Relaxed structures: TiSnSe4

Biaxial strain was applied to a sheet of TiSnSe4 in its plane. Positive strain is tensile. Only the atoms relaxed in the strained cells.

A sheet of TiSnSe4, -1.5% biaxial strain in its plane, relaxed in PBE (VASP):
6
Lattice="3.5929 0 0 0 6.5323 0 0 0 16.1269" pbc="T T F"
Se 1.796 1.001 6.5
Se 0 4.513 6.458
Ti 0 0 8.063
Sn 1.796 3.266 8.063
Se 1.796 5.532 9.627
Se 0 2.02 9.669

A sheet of TiSnSe4, -0.75% biaxial strain in its plane, relaxed in PBE (VASP):
6
Lattice="3.6202 0 0 0 6.582 0 0 0 16.1269" pbc="T T F"
Se 1.81 1.005 6.51
Se 0 4.546 6.47
Ti 0 0 8.063
Sn 1.81 3.291 8.063
Se 1.81 5.577 9.617
Se 0 2.036 9.657

A sheet of TiSnSe4, +0.75% biaxial strain in its plane, relaxed in PBE (VASP):
6
Lattice="3.6749 0 0 0 6.6815 0 0 0 16.1269" pbc="T T F"
Se 1.837 1.015 6.531
Se 0 4.612 6.494
Ti 0 0 8.063
Sn 1.837 3.341 8.063
Se 0 2.07 9.633
Se 1.837 5.667 9.596

A sheet of TiSnSe4, +1.5% biaxial strain in its plane, relaxed in PBE (VASP):
6
Lattice="3.7023 0 0 0 6.7312 0 0 0 16.1269" pbc="T T F"
Se 1.851 1.02 6.542
Se 0 4.644 6.506
Ti 0 0 8.063
Sn 1.851 3.366 8.063
Se 0 2.087 9.621
Se 1.851 5.712 9.585
